Relaxed structures: Ge5Si7C4

A uniaxial stress strained Ge5Si7C4 along [001]. Positive strain is tensile. Indices refer to the conventional cell of the ordered crystal (Pm). The atoms and the rest of the lattice relaxed, so that the only stress is the imposed one.

Ge5Si7C4 (Pm), relaxed in PBEsol (GPAW):
{"group": "Pm", "cell": {"a": 7.107, "b": 3.481, "c": 10.609, "beta": 109.41}, "sites": [["C", "1a", 0.1097, 0, 0.206], ["C", "1a", 0.3864, 0, 0.7775], ["C", "1b", 0.2517, 0.5, 0.0056], ["C", "1b", 0.7473, 0.5, 0.9971], ["Ge", "1a", 0.6168, 0, 0.2508], ["Ge", "1a", 0.815, 0, 0.1059], ["Ge", "1b", 0.1652, 0.5, 0.3173], ["Ge", "1b", 0.4434, 0.5, 0.8904], ["Ge", "1b", 0.9481, 0.5, 0.8956], ["Si", "1a", 0.1242, 0, 0.6487], ["Si", "1a", 0.2833, 0, 0.1032], ["Si", "1a", 0.5271, 0, 0.6524], ["Si", "1a", 0.8725, 0, 0.7422], ["Si", "1b", 0.0394, 0.5, 0.4995], ["Si", "1b", 0.4669, 0.5, 0.5037], ["Si", "1b", 0.7031, 0.5, 0.404]]}

Ge5Si7C4 (Pm), -1% uniaxial strain along [001], relaxed in r2SCAN (VASP):
{"group": "Pm", "cell": {"a": 7.111, "b": 3.523, "c": 10.488, "beta": 109.4}, "sites": [["C", "1a", 0.1103, 0, 0.208], ["C", "1a", 0.3858, 0, 0.775], ["C", "1b", 0.2514, 0.5, 0.0065], ["C", "1b", 0.7486, 0.5, 0.9978], ["Ge", "1a", 0.6163, 0, 0.2493], ["Ge", "1a", 0.8162, 0, 0.1064], ["Ge", "1b", 0.1657, 0.5, 0.3213], ["Ge", "1b", 0.4434, 0.5, 0.8894], ["Ge", "1b", 0.9484, 0.5, 0.8951], ["Si", "1a", 0.1211, 0, 0.6474], ["Si", "1a", 0.2835, 0, 0.1045], ["Si", "1a", 0.5296, 0, 0.6503], ["Si", "1a", 0.8751, 0, 0.7472], ["Si", "1b", 0.0334, 0.5, 0.5005], ["Si", "1b", 0.4715, 0.5, 0.5038], ["Si", "1b", 0.6995, 0.5, 0.3976]]}

Ge5Si7C4 (Pm), -1% uniaxial strain along [001], relaxed in PBEsol (GPAW):
{"group": "Pm", "cell": {"a": 7.126, "b": 3.491, "c": 10.503, "beta": 109.39}, "sites": [["C", "1a", 0.109, 0, 0.2057], ["C", "1a", 0.3872, 0, 0.7783], ["C", "1b", 0.2516, 0.5, 0.0056], ["C", "1b", 0.7475, 0.5, 0.9971], ["Ge", "1a", 0.616, 0, 0.2508], ["Ge", "1a", 0.815, 0, 0.1059], ["Ge", "1b", 0.1646, 0.5, 0.317], ["Ge", "1b", 0.444, 0.5, 0.891], ["Ge", "1b", 0.9483, 0.5, 0.8951], ["Si", "1a", 0.1256, 0, 0.6492], ["Si", "1a", 0.2827, 0, 0.1029], ["Si", "1a", 0.5275, 0, 0.6525], ["Si", "1a", 0.8724, 0, 0.7413], ["Si", "1b", 0.0389, 0.5, 0.4998], ["Si", "1b", 0.4663, 0.5, 0.5034], ["Si", "1b", 0.7034, 0.5, 0.4044]]}

Ge5Si7C4 (Pm), +1% uniaxial strain along [001], relaxed in r2SCAN (VASP):
{"group": "Pm", "cell": {"a": 7.085, "b": 3.505, "c": 10.678, "beta": 109.19}, "sites": [["C", "1a", 0.6112, 0, 0.2265], ["C", "1a", 0.9031, 0, 0.7913], ["C", "1b", 0.2448, 0.5, 0.9935], ["C", "1b", 0.7507, 0.5, 0.0023], ["Ge", "1a", 0.3686, 0, 0.7507], ["Ge", "1a", 0.71, 0, 0.8936], ["Ge", "1b", 0.0523, 0.5, 0.1043], ["Ge", "1b", 0.5541, 0.5, 0.1116], ["Ge", "1b", 0.8443, 0.5, 0.678], ["Si", "1a", 0.1272, 0, 0.2517], ["Si", "1a", 0.1792, 0, 0.8949], ["Si", "1a", 0.4722, 0, 0.3533], ["Si", "1a", 0.8789, 0, 0.3497], ["Si", "1b", 0.3016, 0.5, 0.6029], ["Si", "1b", 0.5338, 0.5, 0.4999], ["Si", "1b", 0.9681, 0.5, 0.4957]]}

Ge5Si7C4 (Pm), +1% uniaxial strain along [001], relaxed in PBEsol (GPAW):
{"group": "Pm", "cell": {"a": 7.086, "b": 3.472, "c": 10.699, "beta": 109.2}, "sites": [["C", "1a", 0.609, 0, 0.2233], ["C", "1a", 0.9042, 0, 0.7938], ["C", "1b", 0.2463, 0.5, 0.9944], ["C", "1b", 0.7499, 0.5, 0.0029], ["Ge", "1a", 0.3669, 0, 0.7492], ["Ge", "1a", 0.709, 0, 0.8941], ["Ge", "1b", 0.0517, 0.5, 0.1039], ["Ge", "1b", 0.5528, 0.5, 0.1102], ["Ge", "1b", 0.8481, 0.5, 0.6824], ["Si", "1a", 0.1293, 0, 0.2567], ["Si", "1a", 0.1804, 0, 0.8966], ["Si", "1a", 0.4743, 0, 0.3517], ["Si", "1a", 0.8744, 0, 0.3477], ["Si", "1b", 0.2994, 0.5, 0.5965], ["Si", "1b", 0.5405, 0.5, 0.5006], ["Si", "1b", 0.9637, 0.5, 0.4961]]}

Ge5Si7C4 (Pm), +2% uniaxial strain along [001], relaxed in r2SCAN (VASP):
{"group": "Pm", "cell": {"a": 7.072, "b": 3.494, "c": 10.748, "beta": 108.71}, "sites": [["C", "1a", 0.6113, 0, 0.2271], ["C", "1a", 0.9035, 0, 0.7912], ["C", "1b", 0.2446, 0.5, 0.9935], ["C", "1b", 0.7507, 0.5, 0.0024], ["Ge", "1a", 0.3694, 0, 0.7507], ["Ge", "1a", 0.71, 0, 0.8937], ["Ge", "1b", 0.0516, 0.5, 0.1039], ["Ge", "1b", 0.5541, 0.5, 0.112], ["Ge", "1b", 0.8443, 0.5, 0.6778], ["Si", "1a", 0.1269, 0, 0.2513], ["Si", "1a", 0.1794, 0, 0.8946], ["Si", "1a", 0.4714, 0, 0.3535], ["Si", "1a", 0.8786, 0, 0.3497], ["Si", "1b", 0.3015, 0.5, 0.6029], ["Si", "1b", 0.5343, 0.5, 0.5], ["Si", "1b", 0.9684, 0.5, 0.4956]]}

Ge5Si7C4 (Pm), +2% uniaxial strain along [001], relaxed in PBEsol (GPAW):
{"group": "Pm", "cell": {"a": 7.066, "b": 3.465, "c": 10.767, "beta": 108.68}, "sites": [["C", "1a", 0.609, 0, 0.2241], ["C", "1a", 0.9048, 0, 0.7936], ["C", "1b", 0.2464, 0.5, 0.9944], ["C", "1b", 0.7495, 0.5, 0.0029], ["Ge", "1a", 0.3679, 0, 0.7492], ["Ge", "1a", 0.709, 0, 0.8942], ["Ge", "1b", 0.0508, 0.5, 0.1034], ["Ge", "1b", 0.5527, 0.5, 0.1108], ["Ge", "1b", 0.8483, 0.5, 0.6822], ["Si", "1a", 0.1284, 0, 0.2556], ["Si", "1a", 0.1807, 0, 0.8963], ["Si", "1a", 0.473, 0, 0.3521], ["Si", "1a", 0.874, 0, 0.3479], ["Si", "1b", 0.2998, 0.5, 0.5969], ["Si", "1b", 0.5413, 0.5, 0.5005], ["Si", "1b", 0.9643, 0.5, 0.4958]]}

Ge5Si7C4 (Pm), +2% uniaxial strain along [001], other dimensions held, relaxed in r2SCAN (VASP):
{"group": "Pm", "cell": {"a": 7.114, "b": 3.514, "c": 10.736, "beta": 108.75}, "sites": [["C", "1a", 0.6117, 0, 0.2276], ["C", "1a", 0.9035, 0, 0.7909], ["C", "1b", 0.244, 0.5, 0.9933], ["C", "1b", 0.7511, 0.5, 0.0024], ["Ge", "1a", 0.3699, 0, 0.7511], ["Ge", "1a", 0.7105, 0, 0.8936], ["Ge", "1b", 0.0516, 0.5, 0.1041], ["Ge", "1b", 0.5544, 0.5, 0.1121], ["Ge", "1b", 0.8439, 0.5, 0.677], ["Si", "1a", 0.1265, 0, 0.2508], ["Si", "1a", 0.1788, 0, 0.8944], ["Si", "1a", 0.471, 0, 0.3536], ["Si", "1a", 0.8789, 0, 0.35], ["Si", "1b", 0.3018, 0.5, 0.6037], ["Si", "1b", 0.5333, 0.5, 0.4999], ["Si", "1b", 0.9695, 0.5, 0.4955]]}

Ge5Si7C4 (Pm), +2% uniaxial strain along [001], other dimensions held, relaxed in PBEsol (GPAW):
{"group": "Pm", "cell": {"a": 7.123, "b": 3.481, "c": 10.756, "beta": 108.78}, "sites": [["C", "1a", 0.6092, 0, 0.2244], ["C", "1a", 0.905, 0, 0.7934], ["C", "1b", 0.2457, 0.5, 0.9943], ["C", "1b", 0.75, 0.5, 0.0029], ["Ge", "1a", 0.3685, 0, 0.7498], ["Ge", "1a", 0.7098, 0, 0.8941], ["Ge", "1b", 0.0507, 0.5, 0.1035], ["Ge", "1b", 0.5527, 0.5, 0.1106], ["Ge", "1b", 0.8479, 0.5, 0.6814], ["Si", "1a", 0.1284, 0, 0.2558], ["Si", "1a", 0.18, 0, 0.8962], ["Si", "1a", 0.4726, 0, 0.352], ["Si", "1a", 0.874, 0, 0.3478], ["Si", "1b", 0.2999, 0.5, 0.5974], ["Si", "1b", 0.5401, 0.5, 0.5006], ["Si", "1b", 0.9655, 0.5, 0.4958]]}
